Relaxed structures: Bi3SbSTe5

One point defect at a time was put into Bi3SbSTe5: Te vacancy (site 5 of 5); Bi vacancy (site 2 of 3). The perfect cell has 30 atoms. Its lattice was held, and the atoms relaxed.

Bi3SbSTe5 (P1), relaxed in PBE+D3(BJ) (VASP):
30
Lattice="7.44 -4.3022 0.0471 -2.4135 4.3022 9.9573 -7.44 -8.6045 -0.0471" pbc="T T T"
Te -3.725 -6.453 0.015
Te 3.715 -6.453 0.062
Te 3.715 -2.151 0.062
Te -0.014 -8.605 0.157
Te -0.014 -4.303 0.157
Te -0.014 -0.001 0.157
Bi -1.334 -10.759 2.079
Sb -4.835 -8.606 2.058
Bi -1.334 -6.457 2.079
Sb -4.835 -4.304 2.058
Sb 2.605 -4.304 2.105
Bi -1.334 -2.154 2.079
S -2.612 -8.607 3.391
S -2.612 -4.305 3.391
S 4.828 -4.305 3.438
Te -6.116 -6.455 3.709
Te 1.324 -6.455 3.757
Te 1.324 -2.152 3.757
Te -3.604 -6.45 6.16
Te -7.409 -4.301 6.177
Te 0.031 -4.301 6.225
Te -3.604 -2.148 6.16
Te 3.836 -2.148 6.207
Te 0.031 0.002 6.225
Bi -4.854 -4.299 7.936
Bi -4.854 0.003 7.936
Bi -1.192 -6.451 7.981
Bi -1.192 -2.149 7.981
Bi 2.586 0.003 7.983
Bi -1.192 2.153 7.981

A neutral Te vacancy (site 5 of 5) in Bi3SbSTe5 (P1), 30-atom cell, relaxed in PBE+D3(BJ) (VASP):
29
Lattice="7.44 -4.3022 0.0471 -2.4135 4.3022 9.9573 -7.44 -8.6045 -0.0471" pbc="T T T"
Te 0.005 -8.625 0.145
Te -0.023 -4.31 0.124
Te 3.747 -2.157 0.116
Te 0.031 -0.015 0.206
Bi -1.391 -6.457 2
Sb -4.826 -4.257 2.022
Bi -1.294 -10.767 2.13
Sb -4.814 -8.609 2.127
Sb 2.615 -4.319 2.113
Bi -1.322 -2.174 2.087
S -2.594 -8.587 3.415
S -2.612 -4.334 3.361
S 4.845 -4.332 3.448
Te 1.297 -6.476 3.713
Te -6.006 -6.417 3.741
Te 1.332 -2.188 3.789
Te -0.078 -4.376 6.228
Te -7.441 -4.268 6.216
Te -3.626 -2.176 6.175
Te 3.846 -2.099 6.242
Te 0.148 0.025 6.252
Bi -1.536 -6.513 7.9
Bi 2.539 -4.298 7.946
Bi -1.175 -2.137 7.941
Bi -4.871 -4.301 8.021
Bi 2.765 0.174 8.011
Bi -1.164 2.133 7.962
Te -6.204 -2.204 9.851
Te 1.35 -2.097 9.966

A neutral Bi vacancy (site 2 of 3) in Bi3SbSTe5 (P1), 30-atom cell, spin-polarized, relaxed in PBE+D3(BJ) (VASP):
29
Lattice="7.44 -4.3022 0.0471 -2.4135 4.3022 9.9573 -7.44 -8.6045 -0.0471" pbc="T T T"
Te -3.753 -6.391 0.043
Te 3.528 -2.142 0.04
Te -0.033 -8.569 0.137
Te 0.014 -4.228 0.147
Te -0.053 -0.03 0.136
Te 3.687 -6.368 0.164
Bi -1.449 -10.794 1.872
Bi -1.29 -6.387 2.004
Sb -4.799 -8.474 2.096
Sb 2.651 -4.424 2.135
Sb -4.861 -4.318 2.101
Bi -1.298 -2.178 2.131
S -2.64 -8.533 3.358
S -2.634 -4.272 3.424
S 4.81 -4.314 3.434
Te -6.187 -6.362 3.703
Te 1.275 -6.476 3.831
Te 1.296 -1.969 4.024
Te 0.151 -0.211 5.949
Te -3.627 -6.438 6.14
Te -7.504 -4.448 6.229
Te -3.621 -2.154 6.183
Te 0.045 -4.363 6.26
Te 4.14 -2.12 6.329
Bi -4.976 -4.381 7.936
Bi -1.165 -2.181 7.914
Bi 2.693 -0.051 7.943
Bi -4.687 0.066 7.873
Bi -1.2 -6.559 7.952
